Relaxed structures: CoNi2Si6

Biaxial strain was applied to CoNi2Si6 in the (001) plane. Positive strain is tensile. Indices refer to the conventional cell of the ordered crystal (Immm). On the cubic axes of the simpler crystal in which Co and Ni aren't told apart, (001) is of the type {110}. The atoms and the rest of the lattice relaxed, so that the only stress is the imposed one.

CoNi2Si6 (Immm), +0.75% biaxial strain in the (001) plane, relaxed in PBEsol (VASP):
{"group": "Immm", "cell": {"a": 3.808, "b": 5.39, "c": 11.258}, "sites": [["Co", "2a", 0, 0, 0], ["Ni", "4i", 0, 0, 0.3329], ["Si", "4h", 0, 0.2553, 0.5], ["Si", "8l", 0, 0.2504, 0.1651]]}

CoNi2Si6 (Immm), +1.5% biaxial strain in the (001) plane, relaxed in PBEsol (VASP):
{"group": "Immm", "cell": {"a": 3.836, "b": 5.43, "c": 11.203}, "sites": [["Co", "2a", 0, 0, 0], ["Ni", "4i", 0, 0, 0.333], ["Si", "4h", 0, 0.2569, 0.5], ["Si", "8l", 0, 0.2517, 0.1651]]}

CoNi2Si6 (Immm), +2.25% biaxial strain in the (001) plane, relaxed in PBEsol (VASP):
{"group": "Immm", "cell": {"a": 3.864, "b": 5.47, "c": 11.148}, "sites": [["Co", "2a", 0, 0, 0], ["Ni", "4i", 0, 0, 0.3331], ["Si", "4h", 0, 0.2586, 0.5], ["Si", "8l", 0, 0.253, 0.1651]]}

CoNi2Si6 (Immm), +2.25% biaxial strain in the (001) plane, other dimensions held, relaxed in PBEsol (VASP):
{"group": "Immm", "cell": {"a": 3.864, "b": 5.47, "c": 11.315}, "sites": [["Co", "2a", 0, 0, 0], ["Ni", "4i", 0, 0, 0.333], ["Si", "4h", 0, 0.2567, 0.5], ["Si", "8l", 0, 0.2513, 0.165]]}
